Crystal record: Mo2PTe2 (R-3m)

The starting structure is that of Ti2Te2P (R-3m), with Ti replaced by Mo.

Structure relaxed by PBE+D3(BJ) in the program VASP. Also run on that structure: LDA (GPAW). Relaxed separately: r2SCAN+rVV10 (VASP).

Computing times, on virtual CPUs of a shared server
Method | k-points | One run
PBE+D3(BJ) (VASP) | 12×12×12 | not given
LDA (GPAW) | 12×12×12 | 16 min on 8 CPUs
r2SCAN+rVV10 (VASP) | 12×12×12 | not given
One run is the wall time to compute the 5-atom cell from scratch, at fixed geometry with those k-points, plus any analysis of its bands, orbitals and charges, which differs between methods.

A machine-learned potential finds that this structure, once disturbed, distorts and gains at least 165 meV per atom. The density of states is a broadened average over interpolated bands, and can be 20% or more from the value at the Fermi level itself. The formation energy's elemental references include orthorhombic P. The spins were started parallel, and another order may lie lower.

The crystal is trigonal (R-3m). Its primitive cell in extended XYZ format, in Å:
5
Lattice="1.864 3.2286 0 -1.864 3.2286 0 0 -2.1524 8.6932" pbc="T T T"
P 0 0 0
Mo 0 2.152 7.64
Mo 0 2.152 1.053
Te 0 0 5.812
Te 0 4.305 2.881

Method | Formation energy (eV/atom) | Spin moment per atom (μB) | Volume per atom (Å³) | Density of states at E_F (states/eV per atom)
PBE+D3(BJ) | −0.188 | 0.12 | 20.93 | 0.96
r2SCAN+rVV10 | n/a | 0.22 | 22.37 | 0.72
LDA | n/a | 0.00 | n/a | 1.08

It has no band gap in PBE+D3(BJ), and the states at the Fermi level are mainly Mo d.